Relaxed structures: Mg6Cd9BiSe14

A second Bi atom was put on Se sites at different distances from the first, in Bi-doped Mg2Cd3Se5. All runs used one cell of 30 atoms, in which the atoms and the lattice relaxed.

Mg6Cd9BiSe14 (Cm), spin-polarized, relaxed in r2SCAN:
{"group": "Cm", "cell": {"a": 14.388, "b": 12.746, "c": 10.643, "beta": 119.43}, "sites": [["Bi", "2a", 0.2257, 0.5, 0.8256], ["Cd", "2a", 0.0214, 0.5, 0.7965], ["Cd", "2a", 0.1405, 0, 0.2127], ["Cd", "2a", 0.3275, 0, 0.0001], ["Cd", "4b", 0.0306, 0.1687, 0.7942], ["Cd", "4b", 0.1364, 0.3339, 0.2011], ["Cd", "4b", 0.3462, 0.3326, 0.0223], ["Mg", "2a", 0.2334, 0.5, 0.5666], ["Mg", "2a", 0.44, 0.5, 0.4021], ["Mg", "4b", 0.2292, 0.1698, 0.5994], ["Mg", "4b", 0.4352, 0.1642, 0.406], ["Se", "2a", 0.0279, 0.5, 0.0511], ["Se", "2a", 0.1355, 0, 0.4597], ["Se", "2a", 0.3389, 0, 0.2579], ["Se", "2a", 0.4323, 0.5, 0.6375], ["Se", "4b", 0.0395, 0.1653, 0.0502], ["Se", "4b", 0.1283, 0.3313, 0.4467], ["Se", "4b", 0.2324, 0.1723, 0.8463], ["Se", "4b", 0.341, 0.3326, 0.2661], ["Se", "4b", 0.4195, 0.1685, 0.6378]]}

Mg6Cd9BiSe14 (Cm), spin-polarized, relaxed in PBEsol (doubtful):
{"group": "Cm", "cell": {"a": 14.321, "b": 12.707, "c": 10.533, "beta": 119.44}, "sites": [["Bi", "2a", 0.2263, 0.5, 0.8291], ["Cd", "2a", 0.0215, 0.5, 0.7963], ["Cd", "2a", 0.1386, 0, 0.2087], ["Cd", "2a", 0.3298, 0, 0.0017], ["Cd", "4b", 0.0311, 0.1684, 0.7966], ["Cd", "4b", 0.1376, 0.334, 0.2019], ["Cd", "4b", 0.3427, 0.3309, 0.0157], ["Mg", "2a", 0.2359, 0.5, 0.5676], ["Mg", "2a", 0.4401, 0.5, 0.3995], ["Mg", "4b", 0.2293, 0.1694, 0.5995], ["Mg", "4b", 0.4348, 0.1641, 0.4058], ["Se", "2a", 0.0294, 0.5, 0.0525], ["Se", "2a", 0.1361, 0, 0.4575], ["Se", "2a", 0.3373, 0, 0.2569], ["Se", "2a", 0.4348, 0.5, 0.6396], ["Se", "4b", 0.0382, 0.1665, 0.0514], ["Se", "4b", 0.1287, 0.3321, 0.4475], ["Se", "4b", 0.2317, 0.1691, 0.8476], ["Se", "4b", 0.3401, 0.3324, 0.2634], ["Se", "4b", 0.421, 0.169, 0.6409]]}

Mg6Cd9Bi2Se13 (P1), close pair, relaxed in r2SCAN:
30
Lattice="-7.263 -6.4788 -0.1826 -7.4032 6.6355 0.1947 5.3397 -0.3293 -8.9157" pbc="T T T"
Cd -1.829 -6.645 -8.979
Cd -1.959 -2.271 -8.856
Se 0.682 -2.393 -8.539
Se -6.592 -0.227 -8.449
Se 0.672 1.733 -8.23
Cd -5.967 -2.477 -7.177
Cd -5.904 1.999 -7.209
Cd 1.444 -0.496 -6.807
Se -3.264 2.133 -6.761
Se -3.375 -2.305 -6.632
Se -10.58 -0.063 -6.491
Mg -2.62 -4.47 -5.458
Mg -2.967 -0.083 -5.394
Mg -2.581 4.172 -5.264
Se -7.431 1.987 -4.991
Se -7.333 -2.281 -4.899
Bi -0.274 -0.213 -4.42
Mg -6.312 3.869 -3.733
Mg -6.799 -0.095 -3.644
Mg -6.579 -4.272 -3.458
Se -4.025 -4.388 -3.303
Se -4.286 0.114 -3.196
Se -3.9 4.213 -3.049
Cd -3.443 -2.127 -2.006
Cd -10.72 0.013 -1.873
Cd -3.288 2.048 -1.6
Bi -8.042 4.784 -1.549
Se -8.073 0.103 -1.43
Se -7.952 -4.112 -1.303
Cd -7.188 2.27 -0.185

Mg6Cd9Bi2Se13 (P1), close pair, relaxed in PBEsol:
30
Lattice="-7.2215 -6.4364 -0.1922 -7.367 6.599 0.2024 5.3104 -0.3438 -8.8404" pbc="T T T"
Cd -1.813 -6.615 -8.899
Cd -1.947 -2.275 -8.787
Se 0.672 -2.393 -8.475
Se -6.566 -0.239 -8.374
Se 0.653 1.693 -8.145
Cd -5.87 1.977 -7.157
Cd -5.943 -2.485 -7.135
Cd 1.428 -0.525 -6.741
Se -3.253 2.124 -6.742
Se -3.375 -2.299 -6.597
Se -10.541 -0.073 -6.439
Mg -2.603 -4.448 -5.426
Mg -2.967 -0.08 -5.371
Mg -2.567 4.128 -5.215
Se -7.386 1.963 -4.967
Se -7.281 -2.285 -4.871
Bi -0.283 -0.225 -4.388
Mg -6.262 3.831 -3.695
Mg -6.759 -0.108 -3.612
Mg -6.532 -4.265 -3.426
Se -3.985 -4.353 -3.267
Se -4.25 0.138 -3.156
Se -3.861 4.201 -2.99
Cd -3.432 -2.099 -1.995
Cd -10.656 0.029 -1.844
Cd -3.274 2.049 -1.559
Bi -8.011 4.766 -1.516
Se -8.034 0.104 -1.409
Se -7.917 -4.091 -1.284
Cd -7.14 2.271 -0.215

Mg6Cd9Bi2Se13 (P1), close pair, relaxed in HSE06:
30
Lattice="-7.2668 -6.4803 -0.187 -7.4127 6.6435 0.1891 5.3387 -0.3304 -8.9364" pbc="T T T"
Cd -1.837 -6.647 -9.016
Cd -1.969 -2.28 -8.888
Se 0.677 -2.401 -8.557
Se -6.608 -0.22 -8.478
Se 0.668 1.751 -8.259
Cd -5.974 -2.463 -7.193
Cd -5.918 1.999 -7.223
Cd 1.442 -0.487 -6.846
Se -3.276 2.128 -6.772
Se -3.377 -2.308 -6.656
Se -10.595 -0.061 -6.526
Mg -2.626 -4.474 -5.473
Mg -2.966 -0.089 -5.398
Mg -2.59 4.176 -5.282
Se -7.439 1.987 -5.004
Se -7.342 -2.281 -4.916
Bi -0.274 -0.225 -4.425
Mg -6.805 -0.094 -3.652
Mg -6.317 3.864 -3.74
Mg -6.589 -4.28 -3.477
Se -4.029 -4.385 -3.315
Se -4.288 0.118 -3.203
Se -3.905 4.234 -3.063
Cd -3.453 -2.123 -2.01
Cd -10.726 0.033 -1.879
Cd -3.299 2.07 -1.617
Bi -8.056 4.796 -1.574
Se -8.075 0.107 -1.434
Se -7.962 -4.115 -1.32
Cd -7.199 2.271 -0.176

Mg6Cd9Bi2Se13 (Cm), middle pair, relaxed in r2SCAN:
{"group": "Cm", "cell": {"a": 13.892, "b": 13.131, "c": 10.393, "beta": 114.7}, "sites": [["Bi", "2a", 0.2301, 0.5, 0.859], ["Bi", "2a", 0.3789, 0, 0.2561], ["Cd", "2a", 0.0178, 0.5, 0.8138], ["Cd", "2a", 0.1333, 0, 0.1705], ["Cd", "2a", 0.2728, 0, 0.9512], ["Cd", "4b", 0.0212, 0.1707, 0.7863], ["Cd", "4b", 0.1381, 0.3359, 0.2062], ["Cd", "4b", 0.3364, 0.3291, 0.0099], ["Mg", "2a", 0.2299, 0.5, 0.5864], ["Mg", "2a", 0.4429, 0.5, 0.3995], ["Mg", "4b", 0.2298, 0.163, 0.5865], ["Mg", "4b", 0.4484, 0.185, 0.4162], ["Se", "2a", 0.0089, 0.5, 0.0898], ["Se", "2a", 0.1424, 0, 0.4382], ["Se", "2a", 0.4322, 0.5, 0.6438], ["Se", "4b", 0.0412, 0.1741, 0.0521], ["Se", "4b", 0.1436, 0.3292, 0.4637], ["Se", "4b", 0.2248, 0.1744, 0.8306], ["Se", "4b", 0.3457, 0.3376, 0.2719], ["Se", "4b", 0.4263, 0.1625, 0.6474]]}

Mg6Cd9Bi2Se13 (Cm), middle pair, relaxed in PBEsol:
{"group": "Cm", "cell": {"a": 13.784, "b": 13.066, "c": 10.297, "beta": 114.56}, "sites": [["Bi", "2a", 0.2294, 0.5, 0.8594], ["Bi", "2a", 0.3794, 0, 0.2587], ["Cd", "2a", 0.0163, 0.5, 0.8165], ["Cd", "2a", 0.1398, 0, 0.1693], ["Cd", "2a", 0.2745, 0, 0.9509], ["Cd", "4b", 0.0221, 0.1701, 0.7875], ["Cd", "4b", 0.1352, 0.3352, 0.2031], ["Cd", "4b", 0.3373, 0.3294, 0.0106], ["Mg", "2a", 0.2288, 0.5, 0.5837], ["Mg", "2a", 0.4431, 0.5, 0.398], ["Mg", "4b", 0.2299, 0.1624, 0.5864], ["Mg", "4b", 0.447, 0.1864, 0.4162], ["Se", "2a", 0.0087, 0.5, 0.087], ["Se", "2a", 0.1431, 0, 0.4354], ["Se", "2a", 0.4332, 0.5, 0.6454], ["Se", "4b", 0.0409, 0.1725, 0.0525], ["Se", "4b", 0.1429, 0.3288, 0.462], ["Se", "4b", 0.2259, 0.1754, 0.8333], ["Se", "4b", 0.3425, 0.3383, 0.2698], ["Se", "4b", 0.4282, 0.1625, 0.6513]]}

Mg6Cd9Bi2Se13 (Cm), middle pair, relaxed in HSE06:
{"group": "Cm", "cell": {"a": 14.155, "b": 13.118, "c": 10.465, "beta": 115.35}, "sites": [["Bi", "2a", 0.2347, 0.5, 0.8623], ["Bi", "2a", 0.3939, 0, 0.2402], ["Cd", "2a", 0.0244, 0.5, 0.8067], ["Cd", "2a", 0.0881, 0, 0.1711], ["Cd", "2a", 0.2663, 0, 0.951], ["Cd", "4b", 0.0203, 0.1722, 0.7837], ["Cd", "4b", 0.146, 0.3359, 0.2138], ["Cd", "4b", 0.3349, 0.3246, 0.0086], ["Mg", "2a", 0.2325, 0.5, 0.5924], ["Mg", "2a", 0.4385, 0.5, 0.4045], ["Mg", "4b", 0.2314, 0.1636, 0.5879], ["Mg", "4b", 0.4527, 0.1804, 0.4145], ["Se", "2a", 0.025, 0.5, 0.0965], ["Se", "2a", 0.1356, 0, 0.4446], ["Se", "2a", 0.431, 0.5, 0.6466], ["Se", "4b", 0.0389, 0.1777, 0.0503], ["Se", "4b", 0.1467, 0.3293, 0.4665], ["Se", "4b", 0.2204, 0.1738, 0.8263], ["Se", "4b", 0.3489, 0.3349, 0.2728], ["Se", "4b", 0.425, 0.1614, 0.6428]]}

Mg6Cd9Bi2Se13 (Cm), far pair, relaxed in r2SCAN:
{"group": "Cm", "cell": {"a": 13.81, "b": 13.124, "c": 10.429, "beta": 114.72}, "sites": [["Bi", "2a", 0.1389, 0, 0.5079], ["Bi", "2a", 0.2459, 0.5, 0.8282], ["Cd", "2a", 0.0303, 0.5, 0.7883], ["Cd", "2a", 0.1127, 0, 0.2041], ["Cd", "2a", 0.3322, 0, 0.0185], ["Cd", "4b", 0.0347, 0.1677, 0.794], ["Cd", "4b", 0.1284, 0.3311, 0.1903], ["Cd", "4b", 0.3304, 0.332, 0.002], ["Mg", "2a", 0.2397, 0.5, 0.5565], ["Mg", "2a", 0.4102, 0.5, 0.3378], ["Mg", "4b", 0.2353, 0.1952, 0.6192], ["Mg", "4b", 0.4312, 0.163, 0.4054], ["Se", "2a", 0.0344, 0.5, 0.0516], ["Se", "2a", 0.3273, 0, 0.2756], ["Se", "2a", 0.4637, 0.5, 0.6179], ["Se", "4b", 0.0366, 0.1662, 0.0497], ["Se", "4b", 0.1301, 0.3389, 0.4473], ["Se", "4b", 0.2413, 0.1634, 0.8645], ["Se", "4b", 0.3369, 0.324, 0.2604], ["Se", "4b", 0.4273, 0.1717, 0.649]]}

Mg6Cd9Bi2Se13 (Cm), far pair, relaxed in PBEsol:
{"group": "Cm", "cell": {"a": 13.713, "b": 13.051, "c": 10.312, "beta": 114.55}, "sites": [["Bi", "2a", 0.1427, 0, 0.5143], ["Bi", "2a", 0.2468, 0.5, 0.826], ["Cd", "2a", 0.0307, 0.5, 0.7869], ["Cd", "2a", 0.1112, 0, 0.2093], ["Cd", "2a", 0.3326, 0, 0.0192], ["Cd", "4b", 0.0348, 0.1664, 0.7945], ["Cd", "4b", 0.1265, 0.3309, 0.1874], ["Cd", "4b", 0.3303, 0.3319, 0.0028], ["Mg", "2a", 0.2439, 0.5, 0.5515], ["Mg", "2a", 0.4141, 0.5, 0.331], ["Mg", "4b", 0.2354, 0.1987, 0.62], ["Mg", "4b", 0.43, 0.1623, 0.405], ["Se", "2a", 0.0339, 0.5, 0.0496], ["Se", "2a", 0.3241, 0, 0.2743], ["Se", "2a", 0.4669, 0.5, 0.6185], ["Se", "4b", 0.0356, 0.1648, 0.0504], ["Se", "4b", 0.1289, 0.3403, 0.4448], ["Se", "4b", 0.2414, 0.1634, 0.8669], ["Se", "4b", 0.335, 0.3241, 0.2607], ["Se", "4b", 0.4287, 0.1718, 0.6522]]}

Mg2Cd3Se5 (Cm), relaxed in HSE06:
{"group": "Cm", "cell": {"a": 14.233, "b": 4.296, "c": 10.498, "beta": 119.62}, "sites": [["Cd", "2a", 0.1969, 0, 0.7944], ["Cd", "2a", 0.3038, 0.5, 0.2063], ["Cd", "2a", 0.4999, 0.5, 0.0005], ["Mg", "2a", 0.1014, 0.5, 0.4005], ["Mg", "2a", 0.3979, 0, 0.5978], ["Se", "2a", 0.0067, 0, 0.258], ["Se", "2a", 0.0925, 0.5, 0.6401], ["Se", "2a", 0.2021, 0, 0.0508], ["Se", "2a", 0.3, 0.5, 0.4575], ["Se", "2a", 0.3989, 0, 0.8441]]}
